Relaxed structures: Ba5Se4Te

In Ba5Se4Te, every Ba atom was replaced by Ca or Sr. Each began in the structure of Ba5Se4Te, and the atoms and the lattice relaxed within its symmetry.

Ba5Se4Te (Immm), relaxed in AM05 (Quantum ESPRESSO):
{"group": "Immm", "cell": {"a": 4.712, "b": 6.694, "c": 23.614}, "sites": [["Ba", "2a", 0, 0, 0], ["Ba", "4i", 0, 0, 0.1988], ["Ba", "4i", 0, 0, 0.3935], ["Se", "4j", 0, 0.5, 0.2028], ["Se", "4j", 0, 0.5, 0.399], ["Te", "2d", 0, 0.5, 0]]}

Ca5Se4Te (Immm), relaxed in HSE06 (our DFT code):
{"group": "Immm", "cell": {"a": 4.256, "b": 6.05, "c": 21.338}, "sites": [["Ca", "2a", 0, 0, 0], ["Ca", "4i", 0, 0, 0.1986], ["Ca", "4i", 0, 0, 0.3925], ["Se", "4j", 0, 0.5, 0.2031], ["Se", "4j", 0, 0.5, 0.3987], ["Te", "2d", 0, 0.5, 0]]}

Sr5Se4Te (Immm), relaxed in PBEsol (our DFT code):
{"group": "Immm", "cell": {"a": 4.433, "b": 6.296, "c": 22.213}, "sites": [["Se", "4j", 0, 0.5, 0.203], ["Se", "4j", 0, 0.5, 0.3991], ["Sr", "2a", 0, 0, 0], ["Sr", "4i", 0, 0, 0.1987], ["Sr", "4i", 0, 0, 0.3931], ["Te", "2d", 0, 0.5, 0]]}

Sr5Se4Te (Immm), relaxed in AM05 (Quantum ESPRESSO):
{"group": "Immm", "cell": {"a": 4.455, "b": 6.329, "c": 22.325}, "sites": [["Se", "4j", 0, 0.5, 0.2029], ["Se", "4j", 0, 0.5, 0.399], ["Sr", "2a", 0, 0, 0], ["Sr", "4i", 0, 0, 0.1987], ["Sr", "4i", 0, 0, 0.393], ["Te", "2d", 0, 0.5, 0]]}

Sr5Se4Te (Immm), relaxed in HSE06 (our DFT code):
{"group": "Immm", "cell": {"a": 4.486, "b": 6.375, "c": 22.491}, "sites": [["Se", "4j", 0, 0.5, 0.2029], ["Se", "4j", 0, 0.5, 0.3988], ["Sr", "2a", 0, 0, 0], ["Sr", "4i", 0, 0, 0.1987], ["Sr", "4i", 0, 0, 0.3931], ["Te", "2d", 0, 0.5, 0]]}

Sr5Se4Te (Immm), held on the lattice of Ba5Se4Te, relaxed in r2SCAN (our DFT code):
{"group": "Immm", "cell": {"a": 4.752, "b": 6.749, "c": 23.808}, "sites": [["Se", "4j", 0, 0.5, 0.202], ["Se", "4j", 0, 0.5, 0.3975], ["Sr", "2a", 0, 0, 0], ["Sr", "4i", 0, 0, 0.1989], ["Sr", "4i", 0, 0, 0.3928], ["Te", "2d", 0, 0.5, 0]]}

Sr5Se4Te (Immm), held on the lattice of Ba5Se4Te, relaxed in PBEsol (our DFT code):
{"group": "Immm", "cell": {"a": 4.679, "b": 6.645, "c": 23.442}, "sites": [["Se", "4j", 0, 0.5, 0.2022], ["Se", "4j", 0, 0.5, 0.3978], ["Sr", "2a", 0, 0, 0], ["Sr", "4i", 0, 0, 0.1989], ["Sr", "4i", 0, 0, 0.3929], ["Te", "2d", 0, 0.5, 0]]}

Sr5Se4Te (Immm), held on the lattice of Ba5Se4Te, relaxed in HSE06 (our DFT code):
{"group": "Immm", "cell": {"a": 4.741, "b": 6.736, "c": 23.763}, "sites": [["Se", "4j", 0, 0.5, 0.202], ["Se", "4j", 0, 0.5, 0.3975], ["Sr", "2a", 0, 0, 0], ["Sr", "4i", 0, 0, 0.1988], ["Sr", "4i", 0, 0, 0.3928], ["Te", "2d", 0, 0.5, 0]]}
